Crystal record: Bi4SSe3Te2 (C2/m)

The starting structure is that of Bi2Te2S (R-3m), with 1/2 of the S replaced by Se and 1/2 of the Te replaced by Se in one ordered arrangement.

GPAW relaxed the cell in PBE+D3(BJ), with GPAW's PBE PAW data sets, plane waves to 500 eV, Gaussian smearing of 0.02 eV, D3(BJ) dispersion. That geometry also served for rSCAN (VASP). A copy was also relaxed with the machine-learned potential PET-MAD-S 1.6+D3(BJ).

Computing times, on virtual CPUs of a shared server
Method | k-points | One run
PBE+D3(BJ) (GPAW) | 6×4×6 | 4.2 min on 4 CPUs
rSCAN (VASP) | 6×4×6 | not given
PET-MAD-S 1.6+D3(BJ) | n/a | under 1 s on 1 CPU
One run is the wall time to compute the 10-atom cell from scratch, at fixed geometry with those k-points, plus any analysis of its bands, orbitals and charges, which differs between methods.

Spin-orbit coupling is left out of the properties listed below, though the crystal holds Bi and Te. The formation energy's elemental references include the S8 molecule.

Monoclinic, C2/m (No. 12), with a = 19.477 Å, b = 4.191 Å, c = 7.263 Å, β = 96.6°
S 2d (0, 1/2, 1/2)
Se 2a (0, 0, 0), 4i (0.1770, 0, 0.392)
Te 4i (0.3151, 0, 0.115)
Bi 4i (0.5960, 0, 0.204), 4i (0.0918, 0, 0.686)

Property | Method and value
Band gap (eV) | rSCAN gives 0.13
Formation energy (eV/atom) | PBE+D3(BJ) gives −0.360, PET-MAD-S 1.6+D3(BJ) gives −0.418
Volume per atom (Å³) | PBE+D3(BJ) gives 29.44, PET-MAD-S 1.6+D3(BJ) gives 30.18
Bulk modulus (GPa) | PET-MAD-S 1.6+D3(BJ) gives 34
Highest TO phonon at Γ (cm⁻¹) | PET-MAD-S 1.6+D3(BJ) gives 183

The hybrid PBE0@PBE in the program GPAW has no result, as it needs a gap in the underlying bands, and they have none.

At 0 K, local-orbital PBE+D4 in the program CP2K finds no imaginary vibration at the zone centre.